Trigonal Zr2TiVN4 from first principles

This crystal was built from Zr2TiNbN4 (P3m1; itself made from NbN by substitution) by replacing Nb by V.

The geometry is from r2SCAN (our DFT code, 500 eV cutoff) under symmetry constraints. Values from the hybrid HSE06 (our DFT code) follow a separate relaxation.

Computing times, on virtual CPUs of a shared AMD EPYC server
Method | k-points | One run
r2SCAN (our DFT code) | 15×15×4 | 65 s on 1 CPU
r2SCAN+SOC (our DFT code) | 15×15×4 | 2.2 min on 2 CPUs
HSE06 (our DFT code) | 12×12×3 | 1.7 min on 4 CPUs
HISS (our DFT code) | 12×12×3 | 2 min on 4 CPUs
RPA@r2SCAN (VASP) | n/a | not given
PBEsol+DMFT (w2dynamics) | 18×18×4 | not given
One run is the wall time to compute the 8-atom cell from scratch, at fixed geometry with those k-points, plus any analysis of its bands, orbitals and charges, which differs between methods. The RPA's time for a cell covers about twenty starts of its program, on the primitive cell and several k-meshes, which count as one run. DMFT's k-points and times are for primitive cells, which can have fewer atoms, and one run covers its bands and all the iterations of its loop.

The resistivity is only the part that phonons cause in a perfect, ordered crystal, by the Boltzmann equation with harmonic phonons and no thermal expansion. In tests, half of 74 compounds measured 1.1 to 2 times r2SCAN's value, or 1.2 to 2.1 times PBEsol's, in part from their defects. A quarter measured more, carbides often several times as much, and a few about a third less than was computed. With a mean free path under about 3 nm a real metal's resistivity begins to saturate. That is left out, and may be why PBEsol puts titanium's and vanadium's about 25% high. Vanadium's is 60% high in r2SCAN, which makes its coupling too strong. The mean over directions is the inverse of the mean conductivity, and is near a polycrystal's value. HSE06 tends to make a metal's bands too wide and its moments too large, so a GGA is often nearer to measurement.

Method | Formation energy (eV/atom) | Volume per atom (Å³) | Resistivity from phonons at 300 K (mean over directions), in μΩ cm
r2SCAN | −1.571 | 10.55 | 93.7
HSE06 | −1.473 | 10.36 | n/a

It has no band gap in r2SCAN, and the states at the Fermi level are mainly Ti d, Zr d and V d. It has none in HSE06 or HISS either. PBEsol in our DFT code disagrees on the resistivity from phonons at 300 K (mean over directions), giving 54.8 μΩ cm. Dynamical mean-field theory (PBEsol+DMFT in w2dynamics; U = 4.6 eV and J = 0.57 eV on Ti d; U = 5.8 eV and J = 0.64 eV on V d; a static U of 6 eV on N p) describes the paramagnet at 600 K. Such results depend on U and J, and some true Mott insulators stay metals. The paramagnet is a Fermi liquid. It has a mass enhancement of 1.2 and no large unscreened d moment.

At 0 K, r2SCAN finds no imaginary vibration in a supercell of 400 atoms. The RPA's numerical error is about 5 meV per atom in a crystal with a clear gap and 15 in one without, or at times three times that, so it doesn't resolve smaller differences. In RPA@r2SCAN (VASP), at the r2SCAN geometry, this crystal's formation energy from the elements is −1.456 eV/atom.

The crystal is trigonal (P3m1). Its primitive cell in POSCAR format:
Zr2TiVN4
1.0
3.0219 0 0
-1.511 2.6171 0
0 0 10.6684
N Ti Zr V
4 1 2 1
Direct
0.3333 0.6667 0.2537
0.3333 0.6667 0.0142
0.3333 0.6667 0.7501
0.3333 0.6667 0.4824
0.6667 0.3333 0.1305
0 0 0.8821
0.6667 0.3333 0.6186
0 0 0.3685